Relaxed structures: Mg3Nb6O11

In Mg3Nb6O11, one Mg atom in 6 (4-fold site) was replaced by Ca, Sc or Sr. All runs used one cell of 40 atoms, in which the atoms and the lattice relaxed.

Ca substituting for Mg (4-fold site) in Mg3Nb6O11 (P-3m1), 1 in 6, relaxed in r2SCAN:
{"group": "P3m1", "cell": {"a": 6.087, "c": 15.041}, "sites": [["Ca", "1b", "1/3", "2/3", 0.035], ["Mg", "1a", 0, 0, 0.0003], ["Mg", "1a", 0, 0, 0.5001], ["Mg", "1b", "1/3", "2/3", 0.5383], ["Mg", "1c", "2/3", "1/3", 0.4619], ["Mg", "1c", "2/3", "1/3", 0.9608], ["Nb", "3d", 0.1536, 0.3072, 0.8228], ["Nb", "3d", 0.154, 0.3081, 0.3288], ["Nb", "3d", 0.3086, 0.1543, 0.178], ["Nb", "3d", 0.3087, 0.1544, 0.6718], ["O", "1b", "1/3", "2/3", 0.4071], ["O", "1b", "1/3", "2/3", 0.8917], ["O", "1c", "2/3", "1/3", 0.0944], ["O", "1c", "2/3", "1/3", 0.5936], ["O", "3d", 0.0035, 0.5017, 0.2523], ["O", "3d", 0.1454, 0.2909, 0.0916], ["O", "3d", 0.1556, 0.3111, 0.5862], ["O", "3d", 0.3105, 0.1552, 0.9117], ["O", "3d", 0.3113, 0.1557, 0.4149], ["O", "3d", 0.5003, 0.0006, 0.7475]]}

Ca substituting for Mg (4-fold site) in Mg3Nb6O11 (P-3m1), 1 in 6, relaxed in PBEsol:
{"group": "P3m1", "cell": {"a": 6.057, "c": 15.023}, "sites": [["Ca", "1b", "1/3", "2/3", 0.0355], ["Mg", "1a", 0, 0, 0.0001], ["Mg", "1a", 0, 0, 0.5002], ["Mg", "1b", "1/3", "2/3", 0.5384], ["Mg", "1c", "2/3", "1/3", 0.4618], ["Mg", "1c", "2/3", "1/3", 0.9605], ["Nb", "3d", 0.1541, 0.3082, 0.8228], ["Nb", "3d", 0.1546, 0.3092, 0.3284], ["Nb", "3d", 0.3101, 0.1551, 0.6722], ["Nb", "3d", 0.3106, 0.1553, 0.178], ["O", "1b", "1/3", "2/3", 0.4069], ["O", "1b", "1/3", "2/3", 0.8927], ["O", "1c", "2/3", "1/3", 0.0941], ["O", "1c", "2/3", "1/3", 0.5936], ["O", "3d", 0, 0.5, 0.7477], ["O", "3d", 0.004, 0.502, 0.2522], ["O", "3d", 0.1456, 0.2913, 0.092], ["O", "3d", 0.1554, 0.3108, 0.5869], ["O", "3d", 0.3103, 0.1551, 0.911], ["O", "3d", 0.311, 0.1555, 0.4142]]}

Sc substituting for Mg (4-fold site) in Mg3Nb6O11 (P-3m1), 1 in 6, relaxed in r2SCAN:
{"group": "P3m1", "cell": {"a": 6.061, "c": 14.97}, "sites": [["Mg", "1a", 0, 0, 0.4998], ["Mg", "1a", 0, 0, 0.9988], ["Mg", "1b", "1/3", "2/3", 0.5376], ["Mg", "1c", "2/3", "1/3", 0.4617], ["Mg", "1c", "2/3", "1/3", 0.961], ["Nb", "3d", 0.1533, 0.3066, 0.8248], ["Nb", "3d", 0.1537, 0.3074, 0.3271], ["Nb", "3d", 0.3085, 0.1543, 0.673], ["Nb", "3d", 0.3089, 0.1544, 0.1765], ["O", "1b", "1/3", "2/3", 0.4057], ["O", "1b", "1/3", "2/3", 0.9072], ["O", "1c", "2/3", "1/3", 0.094], ["O", "1c", "2/3", "1/3", 0.5943], ["O", "3d", 0.0007, 0.5004, 0.75], ["O", "3d", 0.0008, 0.5004, 0.2498], ["O", "3d", 0.1546, 0.3093, 0.0849], ["O", "3d", 0.156, 0.312, 0.5866], ["O", "3d", 0.3116, 0.1558, 0.9131], ["O", "3d", 0.3117, 0.1558, 0.4146], ["Sc", "1b", "1/3", "2/3", 0.0392]]}

Sc substituting for Mg (4-fold site) in Mg3Nb6O11 (P-3m1), 1 in 6, relaxed in PBEsol:
{"group": "P3m1", "cell": {"a": 6.029, "c": 14.955}, "sites": [["Mg", "1a", 0, 0, 0.5], ["Mg", "1a", 0, 0, 0.9986], ["Mg", "1b", "1/3", "2/3", 0.5379], ["Mg", "1c", "2/3", "1/3", 0.4616], ["Mg", "1c", "2/3", "1/3", 0.9607], ["Nb", "3d", 0.154, 0.308, 0.8247], ["Nb", "3d", 0.1544, 0.3089, 0.3268], ["Nb", "3d", 0.3099, 0.155, 0.6733], ["Nb", "3d", 0.3104, 0.1552, 0.1763], ["O", "1b", "1/3", "2/3", 0.4058], ["O", "1b", "1/3", "2/3", 0.908], ["O", "1c", "2/3", "1/3", 0.0939], ["O", "1c", "2/3", "1/3", 0.5942], ["O", "3d", 0.0004, 0.5002, 0.2498], ["O", "3d", 0.0008, 0.5004, 0.75], ["O", "3d", 0.1546, 0.3093, 0.0857], ["O", "3d", 0.1558, 0.3116, 0.5873], ["O", "3d", 0.3113, 0.1557, 0.9125], ["O", "3d", 0.3114, 0.1557, 0.4136], ["Sc", "1b", "1/3", "2/3", 0.0395]]}

Sr substituting for Mg (4-fold site) in Mg3Nb6O11 (P-3m1), 1 in 6, relaxed in r2SCAN:
{"group": "P3m1", "cell": {"a": 6.108, "c": 15.119}, "sites": [["Mg", "1a", 0, 0, 0.0011], ["Mg", "1a", 0, 0, 0.5001], ["Mg", "1b", "1/3", "2/3", 0.5382], ["Mg", "1c", "2/3", "1/3", 0.462], ["Mg", "1c", "2/3", "1/3", 0.9601], ["Nb", "3d", 0.1531, 0.3063, 0.8205], ["Nb", "3d", 0.1539, 0.3077, 0.3302], ["Nb", "3d", 0.3088, 0.1544, 0.1807], ["Nb", "3d", 0.3089, 0.1544, 0.6707], ["O", "1b", "1/3", "2/3", 0.4077], ["O", "1b", "1/3", "2/3", 0.8827], ["O", "1c", "2/3", "1/3", 0.0946], ["O", "1c", "2/3", "1/3", 0.5933], ["O", "3d", 0.0051, 0.5025, 0.2539], ["O", "3d", 0.1409, 0.2817, 0.095], ["O", "3d", 0.1554, 0.3107, 0.5859], ["O", "3d", 0.3095, 0.1547, 0.9108], ["O", "3d", 0.3111, 0.1555, 0.416], ["O", "3d", 0.5007, 0.0014, 0.7458], ["Sr", "1b", "1/3", "2/3", 0.0317]]}

Sr substituting for Mg (4-fold site) in Mg3Nb6O11 (P-3m1), 1 in 6, relaxed in PBEsol:
{"group": "P3m1", "cell": {"a": 6.077, "c": 15.095}, "sites": [["Mg", "1a", 0, 0, 0.0007], ["Mg", "1a", 0, 0, 0.5002], ["Mg", "1b", "1/3", "2/3", 0.5383], ["Mg", "1c", "2/3", "1/3", 0.4618], ["Mg", "1c", "2/3", "1/3", 0.9596], ["Nb", "3d", 0.1536, 0.3071, 0.8205], ["Nb", "3d", 0.1544, 0.3087, 0.3298], ["Nb", "3d", 0.3103, 0.1551, 0.6711], ["Nb", "3d", 0.3113, 0.1557, 0.1807], ["O", "1b", "1/3", "2/3", 0.4074], ["O", "1b", "1/3", "2/3", 0.8838], ["O", "1c", "2/3", "1/3", 0.0942], ["O", "1c", "2/3", "1/3", 0.5934], ["O", "3d", 0.006, 0.503, 0.2537], ["O", "3d", 0.141, 0.2819, 0.0955], ["O", "3d", 0.1552, 0.3104, 0.5866], ["O", "3d", 0.3092, 0.1546, 0.9101], ["O", "3d", 0.3108, 0.1554, 0.4153], ["O", "3d", 0.5002, 0.0004, 0.746], ["Sr", "1b", "1/3", "2/3", 0.0323]]}
